Relaxed structures: MnFe2Co2Ni7

Biaxial strain was applied to MnFe2Co2Ni7 in the (001) plane. Positive strain is tensile. Indices refer to the conventional cell of the ordered crystal (Pmmm). On the tetragonal axes of the simpler crystal in which Co and Ni aren't told apart, (001) is of the type {001}. The atoms and the rest of the lattice relaxed, so that the only stress is the imposed one.

MnFe2Co2Ni7 (Pmmm), -1% biaxial strain in the (001) plane, spin-polarized, relaxed in PBE (VASP):
{"group": "Pmmm", "cell": {"a": 3.495, "b": 3.555, "c": 10.713}, "sites": [["Co", "2s", 0.5, 0, 0.1716], ["Fe", "2q", 0, 0, 0.3318], ["Mn", "1a", 0, 0, 0], ["Ni", "1d", 0.5, 0, 0.5], ["Ni", "1f", 0.5, 0.5, 0], ["Ni", "1g", 0, 0.5, 0.5], ["Ni", "2r", 0, 0.5, 0.1693], ["Ni", "2t", 0.5, 0.5, 0.3348]]}

MnFe2Co2Ni7 (Pmmm), -2% biaxial strain in the (001) plane, spin-polarized, relaxed in PBE (VASP):
{"group": "Pmmm", "cell": {"a": 3.46, "b": 3.519, "c": 10.837}, "sites": [["Co", "2s", 0.5, 0, 0.1716], ["Fe", "2q", 0, 0, 0.3321], ["Mn", "1a", 0, 0, 0], ["Ni", "1d", 0.5, 0, 0.5], ["Ni", "1f", 0.5, 0.5, 0], ["Ni", "1g", 0, 0.5, 0.5], ["Ni", "2r", 0, 0.5, 0.1692], ["Ni", "2t", 0.5, 0.5, 0.3349]]}

MnFe2Co2Ni7 (Pmmm), -3% biaxial strain in the (001) plane, spin-polarized, relaxed in PBE (VASP):
{"group": "Pmmm", "cell": {"a": 3.425, "b": 3.483, "c": 10.954}, "sites": [["Co", "2s", 0.5, 0, 0.1715], ["Fe", "2q", 0, 0, 0.3322], ["Mn", "1a", 0, 0, 0], ["Ni", "1d", 0.5, 0, 0.5], ["Ni", "1f", 0.5, 0.5, 0], ["Ni", "1g", 0, 0.5, 0.5], ["Ni", "2r", 0, 0.5, 0.1691], ["Ni", "2t", 0.5, 0.5, 0.3351]]}

MnFe2Co2Ni7 (Pmmm), -3% biaxial strain in the (001) plane, other dimensions held, spin-polarized, relaxed in PBE (VASP):
{"group": "Pmmm", "cell": {"a": 3.425, "b": 3.483, "c": 10.586}, "sites": [["Co", "2s", 0.5, 0, 0.1705], ["Fe", "2q", 0, 0, 0.3319], ["Mn", "1a", 0, 0, 0], ["Ni", "1d", 0.5, 0, 0.5], ["Ni", "1f", 0.5, 0.5, 0], ["Ni", "1g", 0, 0.5, 0.5], ["Ni", "2r", 0, 0.5, 0.1688], ["Ni", "2t", 0.5, 0.5, 0.3345]]}
